Relaxed structures: Fe3CoPtNi

In Fe3CoPtNi, every Pt atom was replaced by Mn or Pd. Each began in the structure of Fe3CoPtNi, and the atoms and the lattice relaxed within its symmetry.

Fe3CoPdNi (P4mm), spin-polarized, unstable to distortion according to a learned potential, relaxed in LDA (VASP):
{"group": "P4mm", "cell": {"a": 2.933, "c": 7.936}, "sites": [["Co", "1b", 0.5, 0.5, 0.8237], ["Fe", "1a", 0, 0, 0.3611], ["Fe", "1a", 0, 0, 0.6648], ["Fe", "1a", 0, 0, 0.9745], ["Ni", "1b", 0.5, 0.5, 0.5077], ["Pd", "1b", 0.5, 0.5, 0.1683]]}

Fe3CoMnNi (P4mm), held on the lattice of Fe3CoPtNi, spin-polarized, relaxed in LDA (VASP):
{"group": "P4mm", "cell": {"a": 2.941, "c": 7.954}, "sites": [["Co", "1b", 0.5, 0.5, 0.8308], ["Fe", "1a", 0, 0, 0.0025], ["Fe", "1a", 0, 0, 0.3286], ["Fe", "1a", 0, 0, 0.6643], ["Mn", "1b", 0.5, 0.5, 0.1728], ["Ni", "1b", 0.5, 0.5, 0.501]]}
